Relaxed structures: MgCdSn2O6

One point defect at a time was put into MgCdSn2O6: Cd-on-Mg antisite; Cu interstitial. The perfect cell has 40 atoms. Its lattice was held, and the atoms relaxed.

A neutral Cd-on-Mg antisite in MgCdSn2O6 (R3), 40-atom cell, relaxed in r2SCAN:
{"group": "R3", "cell": {"a": 10.774, "c": 14.424}, "sites": [["Cd", "3a", 0, 0, 0.3641], ["Cd", "3a", 0, 0, 0.6329], ["Cd", "9b", 0.0028, 0.5027, 0.6299], ["Mg", "9b", 0.0005, 0.5002, 0.3583], ["O", "9b", 0.0036, 0.8477, 0.7587], ["O", "9b", 0.0102, 0.8328, 0.0888], ["O", "9b", 0.0116, 0.3356, 0.0887], ["O", "9b", 0.0124, 0.7012, 0.584], ["O", "9b", 0.0127, 0.198, 0.5803], ["O", "9b", 0.0152, 0.1549, 0.2434], ["O", "9b", 0.1523, 0.6779, 0.0887], ["O", "9b", 0.1796, 0.0348, 0.9175], ["Sn", "3a", 0, 0, 0.1471], ["Sn", "3a", 0, 0, 0.8487], ["Sn", "9b", 0.001, 0.5007, 0.8466], ["Sn", "9b", 0.1682, 0.8316, 0.4842]]}

A neutral Cd-on-Mg antisite in MgCdSn2O6 (R3), 40-atom cell, relaxed in PBE:
{"group": "R3", "cell": {"a": 10.899, "c": 14.644}, "sites": [["Cd", "3a", 0, 0, 0.3642], ["Cd", "3a", 0, 0, 0.6324], ["Cd", "9b", 0.003, 0.5028, 0.6296], ["Mg", "9b", 0.0004, 0.5003, 0.3588], ["O", "9b", 0.0034, 0.8475, 0.7585], ["O", "9b", 0.0102, 0.8328, 0.0888], ["O", "9b", 0.0114, 0.3354, 0.0888], ["O", "9b", 0.0126, 0.7009, 0.5839], ["O", "9b", 0.0128, 0.1979, 0.5806], ["O", "9b", 0.0147, 0.1548, 0.2434], ["O", "9b", 0.1526, 0.678, 0.0887], ["O", "9b", 0.1796, 0.0345, 0.9174], ["Sn", "3a", 0, 0, 0.1472], ["Sn", "3a", 0, 0, 0.8483], ["Sn", "9b", 0.0009, 0.5006, 0.8465], ["Sn", "9b", 0.1683, 0.3365, 0.4843]]}

A neutral Cu interstitial in MgCdSn2O6 (R3), 40-atom cell, relaxed in r2SCAN:
41
Lattice="0 6.2206 4.8081 5.3872 3.1103 -4.8081 -5.3872 3.1103 -4.8081" pbc="T T T"
Sn -0.043 6.244 -7.21
O -0.795 4.745 -6.024
O 1.676 6.263 -6.043
O -0.902 7.681 -6.021
Mg 2.689 4.663 -5.174
Mg -2.617 4.761 -5.184
Mg -0.014 9.315 -5.169
Cd 0.021 6.227 -4.146
O -1.813 3.439 -3.629
O 1.158 4.438 -3.641
O -2.109 6.097 -3.633
O 3.294 6.055 -3.618
O 0.951 8.124 -3.62
O -1.503 9.177 -3.62
O 3.656 3.385 -3.544
O -4.317 4.492 -3.543
O 0.644 10.808 -3.515
Sn -0.03 3.11 -2.663
Sn -2.684 7.799 -2.679
Sn 2.685 7.734 -2.628
Sn 2.664 4.646 -2.171
Sn -2.71 4.691 -2.153
Sn 0.013 9.316 -2.137
O -3.428 9.443 -1.543
O -0.911 1.655 -1.414
O -0.821 4.573 -1.372
O 1.818 6.318 -1.355
O -1.026 7.73 -1.364
O 4.371 7.743 -1.363
O 1.634 3.085 -1.327
O -3.552 6.396 -1.329
O 1.898 9.22 -1.327
Mg 0.017 6.193 -0.461
Cu -4.575 9.075 -0.056
Cd -0.028 3.129 0.47
Cd -2.532 7.691 0.529
Cd 2.671 7.781 0.517
O 0.966 4.99 1.114
O -1.544 5.894 1.076
O 0.519 7.68 1.067
Sn -0.053 6.227 2.458

A neutral Cu interstitial in MgCdSn2O6 (R3), 40-atom cell, relaxed in PBE:
41
Lattice="0 6.2924 4.8813 5.4494 3.1462 -4.8813 -5.4494 3.1462 -4.8813" pbc="T T T"
Sn -0.047 6.323 -7.329
O -0.812 4.805 -6.125
O 1.693 6.333 -6.141
O -0.911 7.777 -6.12
Mg 2.716 4.721 -5.261
Mg -2.648 4.828 -5.266
Mg -0.015 9.421 -5.256
Cd 0.021 6.301 -4.214
O -1.826 3.48 -3.685
O 1.167 4.498 -3.695
O 3.331 6.13 -3.676
O -2.127 6.166 -3.689
O 0.952 8.218 -3.673
O -1.529 9.286 -3.672
O 3.689 3.427 -3.602
O -4.366 4.542 -3.609
O 0.645 10.94 -3.575
Sn -0.026 3.148 -2.694
Sn 2.709 7.824 -2.662
Sn -2.719 7.884 -2.714
Sn -2.741 4.741 -2.191
Sn 2.695 4.704 -2.209
Sn 0.005 9.425 -2.17
O -3.484 9.568 -1.567
O -0.922 1.668 -1.434
O -0.835 4.622 -1.384
O 1.841 6.391 -1.369
O -3.594 6.461 -1.351
O -1.041 7.819 -1.378
O 4.42 7.838 -1.381
O 1.655 3.13 -1.341
O 1.912 9.332 -1.348
Mg 0.021 6.259 -0.475
Cu -4.569 9.12 -0.062
Cd -0.03 3.162 0.487
Cd 2.702 7.875 0.53
Cd -2.523 7.776 0.552
O 0.97 5.043 1.139
O -1.561 5.958 1.095
O 0.528 7.767 1.088
Sn -0.059 6.301 2.498
